Relaxed structures: Mg2Pt9Sb

In Mg2Pt9Sb, one Mg atom in 8 was replaced by Li or Cd. All runs used one cell of 48 atoms, in which the atoms and the lattice relaxed.

Mg2Pt9Sb (P4/mmm), relaxed in r2SCAN (our DFT code):
{"group": "P4/mmm", "cell": {"a": 3.953, "c": 11.981}, "sites": [["Mg", "2g", 0, 0, 0.3396], ["Pt", "1c", 0.5, 0.5, 0], ["Pt", "2e", 0, 0.5, 0.5], ["Pt", "2h", 0.5, 0.5, 0.3373], ["Pt", "4i", 0, 0.5, 0.1748], ["Sb", "1a", 0, 0, 0]]}

Mg2Pt9Sb (P4/mmm), relaxed in PBEsol (our DFT code):
{"group": "P4/mmm", "cell": {"a": 3.937, "c": 11.907}, "sites": [["Mg", "2g", 0, 0, 0.3395], ["Pt", "1c", 0.5, 0.5, 0], ["Pt", "2e", 0, 0.5, 0.5], ["Pt", "2h", 0.5, 0.5, 0.337], ["Pt", "4i", 0, 0.5, 0.1744], ["Sb", "1a", 0, 0, 0]]}

Mg2Pt9Sb (P4/mmm), relaxed in optPBE-vdW (VASP):
{"group": "P4/mmm", "cell": {"a": 4.003, "c": 12.15}, "sites": [["Mg", "2g", 0, 0, 0.3399], ["Pt", "1c", 0.5, 0.5, 0], ["Pt", "2e", 0, 0.5, 0.5], ["Pt", "2h", 0.5, 0.5, 0.3378], ["Pt", "4i", 0, 0.5, 0.1761], ["Sb", "1a", 0, 0, 0]]}

Mg2Pt9Sb (P4/mmm), relaxed in HSE06 (our DFT code):
{"group": "P4/mmm", "cell": {"a": 3.942, "c": 11.935}, "sites": [["Mg", "2g", 0, 0, 0.3394], ["Pt", "1c", 0.5, 0.5, 0], ["Pt", "2e", 0, 0.5, 0.5], ["Pt", "2h", 0.5, 0.5, 0.3375], ["Pt", "4i", 0, 0.5, 0.1742], ["Sb", "1a", 0, 0, 0]]}

Li substituting for Mg in Mg2Pt9Sb (P4/mmm), 1 in 8, relaxed in r2SCAN (our DFT code):
{"group": "I4mm", "cell": {"a": 7.892, "c": 23.948}, "sites": [["Li", "2a", 0, 0, 0.1701], ["Mg", "2a", 0, 0, 0.3303], ["Mg", "2a", 0, 0, 0.6694], ["Mg", "2a", 0, 0, 0.8301], ["Mg", "4b", 0, 0.5, 0.1698], ["Mg", "4b", 0, 0.5, 0.3298], ["Pt", "8c", 0.2487, 0.2487, 0.1688], ["Pt", "8c", 0.2496, 0.2496, 0], ["Pt", "8c", 0.2497, 0.2497, 0.331], ["Pt", "8d", 0, 0.2481, 0.2493], ["Pt", "8d", 0, 0.2482, 0.0884], ["Pt", "8d", 0, 0.25, 0.9124], ["Pt", "8d", 0, 0.25, 0.4125], ["Pt", "8d", 0, 0.2504, 0.7497], ["Pt", "8d", 0, 0.2511, 0.5875], ["Sb", "2a", 0, 0, 0.0011], ["Sb", "2a", 0, 0, 0.5003], ["Sb", "4b", 0, 0.5, 0.0006]]}

Li substituting for Mg in Mg2Pt9Sb (P4/mmm), 1 in 8, relaxed in PBEsol (our DFT code):
{"group": "I4mm", "cell": {"a": 7.86, "c": 23.794}, "sites": [["Li", "2a", 0, 0, 0.1701], ["Mg", "2a", 0, 0, 0.3303], ["Mg", "2a", 0, 0, 0.6694], ["Mg", "2a", 0, 0, 0.8301], ["Mg", "4b", 0, 0.5, 0.1697], ["Mg", "4b", 0, 0.5, 0.3298], ["Pt", "8c", 0.2486, 0.2486, 0.1686], ["Pt", "8c", 0.2494, 0.2494, 0.0001], ["Pt", "8c", 0.2497, 0.2497, 0.3312], ["Pt", "8d", 0, 0.2479, 0.2492], ["Pt", "8d", 0, 0.2479, 0.0883], ["Pt", "8d", 0, 0.2501, 0.9126], ["Pt", "8d", 0, 0.2501, 0.4127], ["Pt", "8d", 0, 0.2505, 0.7496], ["Pt", "8d", 0, 0.2511, 0.5873], ["Sb", "2a", 0, 0, 0.0007], ["Sb", "2a", 0, 0, 0.5003], ["Sb", "4b", 0, 0.5, 0.0007]]}

Li substituting for Mg in Mg2Pt9Sb (P4/mmm), 1 in 8, relaxed in optPBE-vdW (VASP):
{"group": "I4mm", "cell": {"a": 7.991, "c": 24.287}, "sites": [["Li", "2a", 0, 0, 0.1702], ["Mg", "2a", 0, 0, 0.3302], ["Mg", "2a", 0, 0, 0.6696], ["Mg", "2a", 0, 0, 0.83], ["Mg", "4b", 0, 0.5, 0.1699], ["Mg", "4b", 0, 0.5, 0.3296], ["Pt", "8c", 0.2489, 0.2489, 0.169], ["Pt", "8c", 0.2495, 0.2495, 0], ["Pt", "8c", 0.2497, 0.2497, 0.3308], ["Pt", "8d", 0, 0.2482, 0.0891], ["Pt", "8d", 0, 0.2482, 0.2493], ["Pt", "8d", 0, 0.25, 0.9118], ["Pt", "8d", 0, 0.2501, 0.4119], ["Pt", "8d", 0, 0.2504, 0.7497], ["Pt", "8d", 0, 0.2511, 0.5881], ["Sb", "2a", 0, 0, 0.001], ["Sb", "2a", 0, 0, 0.5003], ["Sb", "4b", 0, 0.5, 0.0007]]}

Li substituting for Mg in Mg2Pt9Sb (P4/mmm), 1 in 8, relaxed in HSE06 (our DFT code):
{"group": "I4mm", "cell": {"a": 7.87, "c": 23.854}, "sites": [["Li", "2a", 0, 0, 0.1698], ["Mg", "2a", 0, 0, 0.3305], ["Mg", "2a", 0, 0, 0.6693], ["Mg", "2a", 0, 0, 0.8301], ["Mg", "4b", 0, 0.5, 0.1697], ["Mg", "4b", 0, 0.5, 0.33], ["Pt", "8c", 0.2487, 0.2487, 0.1688], ["Pt", "8c", 0.2493, 0.2493, 0.0001], ["Pt", "8c", 0.2497, 0.2497, 0.3309], ["Pt", "8d", 0, 0.2479, 0.2493], ["Pt", "8d", 0, 0.2484, 0.0882], ["Pt", "8d", 0, 0.2498, 0.9127], ["Pt", "8d", 0, 0.2498, 0.4129], ["Pt", "8d", 0, 0.2506, 0.7496], ["Pt", "8d", 0, 0.2512, 0.5872], ["Sb", "2a", 0, 0, 0.0013], ["Sb", "2a", 0, 0, 0.5006], ["Sb", "4b", 0, 0.5, 0.0001]]}

Cd substituting for Mg in Mg2Pt9Sb (P4/mmm), 1 in 8, relaxed in r2SCAN (our DFT code):
{"group": "I4mm", "cell": {"a": 7.921, "c": 23.994}, "sites": [["Cd", "2a", 0, 0, 0.1685], ["Mg", "2a", 0, 0, 0.3303], ["Mg", "2a", 0, 0, 0.6704], ["Mg", "2a", 0, 0, 0.8307], ["Mg", "4b", 0, 0.5, 0.1698], ["Mg", "4b", 0, 0.5, 0.3306], ["Pt", "8c", 0.2478, 0.2478, 0.6687], ["Pt", "8c", 0.2484, 0.2484, 0.4993], ["Pt", "8c", 0.2497, 0.2497, 0.8317], ["Pt", "8d", 0, 0.2482, 0.5877], ["Pt", "8d", 0, 0.2495, 0.7505], ["Pt", "8d", 0, 0.2497, 0.9128], ["Pt", "8d", 0, 0.2503, 0.4124], ["Pt", "8d", 0, 0.2527, 0.2509], ["Pt", "8d", 0, 0.2542, 0.0856], ["Sb", "2a", 0, 0, 0.0002], ["Sb", "2a", 0, 0, 0.4999], ["Sb", "4b", 0, 0.5, 0.0005]]}

Cd substituting for Mg in Mg2Pt9Sb (P4/mmm), 1 in 8, relaxed in PBEsol (our DFT code):
{"group": "I4mm", "cell": {"a": 7.886, "c": 23.85}, "sites": [["Cd", "2a", 0, 0, 0.1687], ["Mg", "2a", 0, 0, 0.3303], ["Mg", "2a", 0, 0, 0.6702], ["Mg", "2a", 0, 0, 0.8306], ["Mg", "4b", 0, 0.5, 0.1698], ["Mg", "4b", 0, 0.5, 0.3307], ["Pt", "8c", 0.248, 0.248, 0.6685], ["Pt", "8c", 0.249, 0.249, 0.4995], ["Pt", "8c", 0.2497, 0.2497, 0.8318], ["Pt", "8d", 0, 0.2485, 0.5873], ["Pt", "8d", 0, 0.2495, 0.7504], ["Pt", "8d", 0, 0.2497, 0.9129], ["Pt", "8d", 0, 0.2502, 0.4127], ["Pt", "8d", 0, 0.2525, 0.2508], ["Pt", "8d", 0, 0.2537, 0.0857], ["Sb", "2a", 0, 0, 0.0001], ["Sb", "2a", 0, 0, 0.5], ["Sb", "4b", 0, 0.5, 0.0002]]}

Cd substituting for Mg in Mg2Pt9Sb (P4/mmm), 1 in 8, relaxed in optPBE-vdW (VASP):
{"group": "I4mm", "cell": {"a": 8.022, "c": 24.335}, "sites": [["Cd", "2a", 0, 0, 0.1686], ["Mg", "2a", 0, 0, 0.3301], ["Mg", "2a", 0, 0, 0.6706], ["Mg", "2a", 0, 0, 0.8306], ["Mg", "4b", 0, 0.5, 0.1699], ["Mg", "4b", 0, 0.5, 0.3306], ["Pt", "8c", 0.2476, 0.2476, 0.6689], ["Pt", "8c", 0.2484, 0.2484, 0.4992], ["Pt", "8c", 0.2496, 0.2496, 0.8315], ["Pt", "8d", 0, 0.2479, 0.5883], ["Pt", "8d", 0, 0.2494, 0.7506], ["Pt", "8d", 0, 0.2497, 0.9122], ["Pt", "8d", 0, 0.2503, 0.4118], ["Pt", "8d", 0, 0.2531, 0.251], ["Pt", "8d", 0, 0.2549, 0.086], ["Sb", "2a", 0, 0, 0.0004], ["Sb", "2a", 0, 0, 0.4999], ["Sb", "4b", 0, 0.5, 0.0005]]}

Cd substituting for Mg in Mg2Pt9Sb (P4/mmm), 1 in 8, relaxed in HSE06 (our DFT code):
{"group": "I4mm", "cell": {"a": 7.9, "c": 23.901}, "sites": [["Cd", "2a", 0, 0, 0.1684], ["Mg", "2a", 0, 0, 0.3302], ["Mg", "2a", 0, 0, 0.6703], ["Mg", "2a", 0, 0, 0.831], ["Mg", "4b", 0, 0.5, 0.1697], ["Mg", "4b", 0, 0.5, 0.3307], ["Pt", "8c", 0.2476, 0.2476, 0.6688], ["Pt", "8c", 0.2478, 0.2478, 0.4993], ["Pt", "8c", 0.2497, 0.2497, 0.8316], ["Pt", "8d", 0, 0.2482, 0.5874], ["Pt", "8d", 0, 0.2492, 0.7506], ["Pt", "8d", 0, 0.2498, 0.9132], ["Pt", "8d", 0, 0.2503, 0.4125], ["Pt", "8d", 0, 0.2529, 0.2509], ["Pt", "8d", 0, 0.2539, 0.0851], ["Sb", "2a", 0, 0, 0.0001], ["Sb", "2a", 0, 0, 0.4998], ["Sb", "4b", 0, 0.5, 0.0007]]}
